Relaxed structures: CoCu2

The amount of Ru in CoCu2 was varied, by putting it in place of one Co atom in cells of 24 and 12 atoms. In each cell the atoms and the lattice relaxed.

Ru substituting for Co in CoCu2 (Fm-3m), 12.5% Ru, spin-polarized, relaxed in PBEsol (GPAW):
{"group": "Fm-3m", "cell": {"a": 10.924}, "sites": [["Co", "4b", 0, 0, 0.5], ["Co", "24d", 0, 0.25, 0.25], ["Cu", "32f", 0.1244, 0.1244, 0.3756], ["Cu", "32f", 0.1291, 0.1291, 0.1291], ["Ru", "4a", 0, 0, 0]]}

Ru substituting for Co in CoCu2 (Fm-3m), 25% Ru, spin-polarized, relaxed in PBEsol (GPAW):
{"group": "Pm-3m", "cell": {"a": 5.487}, "sites": [["Co", "3c", 0, 0.5, 0.5], ["Cu", "8g", 0.2565, 0.2565, 0.2565], ["Ru", "1a", 0, 0, 0]]}
